Relaxed structures: PtNiAl2

In PtNiAl2, every Pt atom was replaced by Co or Rh. Each began in the structure of PtNiAl2, and the atoms and the lattice relaxed within its symmetry.

PtNiAl2 (Cm), relaxed in PBEsol (our DFT code):
{"group": "Cm", "cell": {"a": 8.806, "b": 3.125, "c": 4.081, "beta": 108.25}, "sites": [["Al", "2a", 0.2323, 0.5, 0.1274], ["Al", "2a", 0.4969, 0, 0.4786], ["Ni", "2a", 0.4999, 0.5, 0.9968], ["Pt", "2a", 0.2385, 0, 0.6317]]}

PtNiAl2 (Cm), relaxed in optB88-vdW (SIESTA):
{"group": "Cm", "cell": {"a": 8.904, "b": 3.196, "c": 4.131, "beta": 107.92}, "sites": [["Al", "2a", 0.2325, 0.5, 0.126], ["Al", "2a", 0.4972, 0, 0.479], ["Ni", "2a", 0.4995, 0.5, 0.9995], ["Pt", "2a", 0.2386, 0, 0.6301]]}

CoNiAl2 (Cm), relaxed in r2SCAN (our DFT code):
{"group": "Cm", "cell": {"a": 8.762, "b": 2.759, "c": 4.077, "beta": 107.25}, "sites": [["Al", "2a", 0.0011, 0.5, 0.4939], ["Al", "2a", 0.2341, 0.5, 0.1259], ["Co", "2a", 0.2389, 0, 0.6268], ["Ni", "2a", 0.4936, 0.5, 0.9879]]}

CoNiAl2 (Cm), relaxed in optB88-vdW (SIESTA):
{"group": "Cm", "cell": {"a": 8.861, "b": 2.798, "c": 4.13, "beta": 106.66}, "sites": [["Al", "2a", 0.0013, 0.5, 0.4978], ["Al", "2a", 0.2342, 0.5, 0.1225], ["Co", "2a", 0.2389, 0, 0.6227], ["Ni", "2a", 0.4933, 0.5, 0.9915]]}

RhNiAl2 (Cm), relaxed in PBEsol (our DFT code):
{"group": "Cm", "cell": {"a": 8.967, "b": 2.854, "c": 4.178, "beta": 106.67}, "sites": [["Al", "2a", 0.234, 0.5, 0.1194], ["Al", "2a", 0.4975, 0, 0.4939], ["Ni", "2a", 0.4983, 0.5, 0.9986], ["Rh", "2a", 0.2379, 0, 0.6226]]}

RhNiAl2 (Cm), relaxed in optB88-vdW (SIESTA):
{"group": "Cm", "cell": {"a": 9.087, "b": 2.9, "c": 4.238, "beta": 106.24}, "sites": [["Al", "2a", 0.2344, 0.5, 0.1179], ["Al", "2a", 0.4974, 0, 0.4952], ["Ni", "2a", 0.4983, 0.5, 0.001], ["Rh", "2a", 0.2375, 0, 0.6204]]}

CoNiAl2 (Cm), held on the lattice of PtNiAl2, spin-polarized, relaxed in r2SCAN (our DFT code):
{"group": "Cm", "cell": {"a": 8.825, "b": 3.119, "c": 4.095, "beta": 108.14}, "sites": [["Al", "2a", 0.0032, 0.5, 0.4779], ["Al", "2a", 0.2299, 0.5, 0.138], ["Co", "2a", 0.2429, 0, 0.6515], ["Ni", "2a", 0.4917, 0.5, 0.9672]]}

CoNiAl2 (Cm), held on the lattice of PtNiAl2, spin-polarized, relaxed in PBEsol (our DFT code):
{"group": "Cm", "cell": {"a": 8.806, "b": 3.125, "c": 4.081, "beta": 108.26}, "sites": [["Al", "2a", 0.0031, 0.5, 0.4857], ["Al", "2a", 0.2313, 0.5, 0.1339], ["Co", "2a", 0.2398, 0, 0.6372], ["Ni", "2a", 0.4935, 0.5, 0.9777]]}

CoNiAl2 (Cm), held on the lattice of PtNiAl2, spin-polarized, relaxed in optB88-vdW (SIESTA):
{"group": "Cm", "cell": {"a": 8.903, "b": 3.197, "c": 4.13, "beta": 107.95}, "sites": [["Al", "2a", 0.0028, 0.5, 0.4887], ["Al", "2a", 0.2317, 0.5, 0.1311], ["Co", "2a", 0.2386, 0, 0.6314], ["Ni", "2a", 0.4946, 0.5, 0.9833]]}
